Relaxed structures: RbCdInBr6

In RbCdInBr6, every Cd atom was replaced by Mg or Zn. Each began in the structure of RbCdInBr6, and the atoms and the lattice relaxed within its symmetry.

RbCdInBr6 (P312), relaxed in optPBE-vdW (VASP):
{"group": "P312", "cell": {"a": 7.22, "c": 7.324}, "sites": [["Br", "6l", 0.3801, 0.0088, 0.7202], ["Cd", "1d", "1/3", "2/3", 0.5], ["In", "1f", "2/3", "1/3", 0.5], ["Rb", "1a", 0, 0, 0]]}

RbCdInBr6 (P312), relaxed in PBEsol+D3(BJ) (GPAW) (doubtful: it relaxed to a cell whose proportions differ from the given one's by over 8%):
{"group": "P312", "cell": {"a": 7.006, "c": 7.036}, "sites": [["Br", "6l", 0.3816, 0.0071, 0.725], ["Cd", "1d", "1/3", "2/3", 0.5], ["In", "1f", "2/3", "1/3", 0.5], ["Rb", "1a", 0, 0, 0]]}

RbCdInBr6 (P312), relaxed in B3PW91 (VASP):
{"group": "P312", "cell": {"a": 7.148, "c": 7.841}, "sites": [["Br", "6l", 0.3756, 0.0103, 0.7001], ["Cd", "1d", "1/3", "2/3", 0.5], ["In", "1f", "2/3", "1/3", 0.5], ["Rb", "1a", 0, 0, 0]]}

RbMgInBr6 (P312), relaxed in PBEsol (our DFT code):
{"group": "P312", "cell": {"a": 6.89, "c": 7.664}, "sites": [["Br", "6l", 0.0022, 0.3689, 0.7011], ["In", "1f", "2/3", "1/3", 0.5], ["Mg", "1d", "1/3", "2/3", 0.5], ["Rb", "1a", 0, 0, 0]]}

RbMgInBr6 (P312), relaxed in optPBE-vdW (VASP):
{"group": "P312", "cell": {"a": 7.054, "c": 7.424}, "sites": [["Br", "6l", 0.0038, 0.3766, 0.7122], ["In", "1f", "2/3", "1/3", 0.5], ["Mg", "1d", "1/3", "2/3", 0.5], ["Rb", "1a", 0, 0, 0]]}

RbMgInBr6 (P312), relaxed in PBEsol+D3(BJ) (GPAW):
{"group": "P312", "cell": {"a": 6.849, "c": 7.221}, "sites": [["Br", "6l", 0.0029, 0.3746, 0.7146], ["In", "1f", "2/3", "1/3", 0.5], ["Mg", "1d", "1/3", "2/3", 0.5], ["Rb", "1a", 0, 0, 0]]}

RbMgInBr6 (P312), relaxed in r2SCAN+D3(BJ)-ATM (our DFT code):
{"group": "P312", "cell": {"a": 6.908, "c": 7.584}, "sites": [["Br", "6l", 0.002, 0.3686, 0.7035], ["In", "1f", "2/3", "1/3", 0.5], ["Mg", "1d", "1/3", "2/3", 0.5], ["Rb", "1a", 0, 0, 0]]}

RbMgInBr6 (P312), relaxed in B3PW91 (VASP):
{"group": "P312", "cell": {"a": 6.998, "c": 7.878}, "sites": [["Br", "6l", 0.0011, 0.3713, 0.6958], ["In", "1f", "2/3", "1/3", 0.5], ["Mg", "1d", "1/3", "2/3", 0.5], ["Rb", "1a", 0, 0, 0]]}

RbMgInBr6 (P312), relaxed in HSE06 (our DFT code):
{"group": "P312", "cell": {"a": 6.966, "c": 7.777}, "sites": [["Br", "6l", 0.001, 0.3708, 0.698], ["In", "1f", "2/3", "1/3", 0.5], ["Mg", "1d", "1/3", "2/3", 0.5], ["Rb", "1a", 0, 0, 0]]}

RbZnInBr6 (P312), relaxed in PBEsol (our DFT code):
{"group": "P312", "cell": {"a": 6.801, "c": 7.71}, "sites": [["Br", "6l", 0.009, 0.3711, 0.697], ["In", "1f", "2/3", "1/3", 0.5], ["Rb", "1a", 0, 0, 0], ["Zn", "1d", "1/3", "2/3", 0.5]]}

RbZnInBr6 (P312), relaxed in optPBE-vdW (VASP):
{"group": "P312", "cell": {"a": 7.0, "c": 7.458}, "sites": [["Br", "6l", 0.0071, 0.3776, 0.7098], ["In", "1f", "2/3", "1/3", 0.5], ["Rb", "1a", 0, 0, 0], ["Zn", "1d", "1/3", "2/3", 0.5]]}

RbZnInBr6 (P312), relaxed in PBEsol+D3(BJ) (GPAW):
{"group": "P312", "cell": {"a": 6.76, "c": 7.294}, "sites": [["Br", "6l", 0.0092, 0.3755, 0.7092], ["In", "1f", "2/3", "1/3", 0.5], ["Rb", "1a", 0, 0, 0], ["Zn", "1d", "1/3", "2/3", 0.5]]}

RbZnInBr6 (P312), relaxed in r2SCAN+D3(BJ)-ATM (our DFT code):
{"group": "P312", "cell": {"a": 6.83, "c": 7.627}, "sites": [["Br", "6l", 0.0076, 0.3705, 0.7], ["In", "1f", "2/3", "1/3", 0.5], ["Rb", "1a", 0, 0, 0], ["Zn", "1d", "1/3", "2/3", 0.5]]}

RbZnInBr6 (P312), relaxed in B3PW91 (VASP):
{"group": "P312", "cell": {"a": 6.932, "c": 7.888}, "sites": [["Br", "6l", 0.0059, 0.3734, 0.6937], ["In", "1f", "2/3", "1/3", 0.5], ["Rb", "1a", 0, 0, 0], ["Zn", "1d", "1/3", "2/3", 0.5]]}

RbZnInBr6 (P312), relaxed in HSE06 (our DFT code):
{"group": "P312", "cell": {"a": 6.899, "c": 7.803}, "sites": [["Br", "6l", 0.0059, 0.3728, 0.6953], ["In", "1f", "2/3", "1/3", 0.5], ["Rb", "1a", 0, 0, 0], ["Zn", "1d", "1/3", "2/3", 0.5]]}

RbMgInBr6 (P312), held on the lattice of RbCdInBr6, relaxed in r2SCAN (our DFT code):
{"group": "P312", "cell": {"a": 7.069, "c": 7.685}, "sites": [["Br", "6l", 0.0004, 0.3725, 0.6997], ["In", "1f", "2/3", "1/3", 0.5], ["Mg", "1d", "1/3", "2/3", 0.5], ["Rb", "1a", 0, 0, 0]]}

RbMgInBr6 (P312), held on the lattice of RbCdInBr6, relaxed in PBEsol (our DFT code):
{"group": "P312", "cell": {"a": 7.014, "c": 7.625}, "sites": [["Br", "6l", 0.0012, 0.3735, 0.7012], ["In", "1f", "2/3", "1/3", 0.5], ["Mg", "1d", "1/3", "2/3", 0.5], ["Rb", "1a", 0, 0, 0]]}

RbMgInBr6 (P312), held on the lattice of RbCdInBr6, relaxed in optPBE-vdW (VASP):
{"group": "P312", "cell": {"a": 7.22, "c": 7.32}, "sites": [["Br", "6l", 0.0026, 0.3817, 0.7141], ["In", "1f", "2/3", "1/3", 0.5], ["Mg", "1d", "1/3", "2/3", 0.5], ["Rb", "1a", 0, 0, 0]]}

RbMgInBr6 (P312), held on the lattice of RbCdInBr6, relaxed in PBEsol+D3(BJ) (GPAW) (doubtful: it relaxed to a cell whose proportions differ from the given one's by over 8%):
{"group": "P312", "cell": {"a": 7.006, "c": 7.035}, "sites": [["Br", "6l", 0.0018, 0.382, 0.7196], ["In", "1f", "2/3", "1/3", 0.5], ["Mg", "1d", "1/3", "2/3", 0.5], ["Rb", "1a", 0, 0, 0]]}

RbMgInBr6 (P312), held on the lattice of RbCdInBr6, relaxed in r2SCAN+D3(BJ)-ATM (our DFT code):
{"group": "P312", "cell": {"a": 7.051, "c": 7.502}, "sites": [["Br", "6l", 0.0008, 0.3739, 0.7049], ["In", "1f", "2/3", "1/3", 0.5], ["Mg", "1d", "1/3", "2/3", 0.5], ["Rb", "1a", 0, 0, 0]]}

RbMgInBr6 (P312), held on the lattice of RbCdInBr6, relaxed in B3PW91 (VASP):
{"group": "P312", "cell": {"a": 7.141, "c": 7.858}, "sites": [["Br", "6l", 0.3762, 0.0002, 0.6953], ["In", "1f", "2/3", "1/3", 0.5], ["Mg", "1d", "1/3", "2/3", 0.5], ["Rb", "1a", 0, 0, 0]]}

RbMgInBr6 (P312), held on the lattice of RbCdInBr6, relaxed in HSE06 (our DFT code):
{"group": "P312", "cell": {"a": 7.112, "c": 7.734}, "sites": [["Br", "6l", 0.3758, 0.0003, 0.6979], ["In", "1f", "2/3", "1/3", 0.5], ["Mg", "1d", "1/3", "2/3", 0.5], ["Rb", "1a", 0, 0, 0]]}
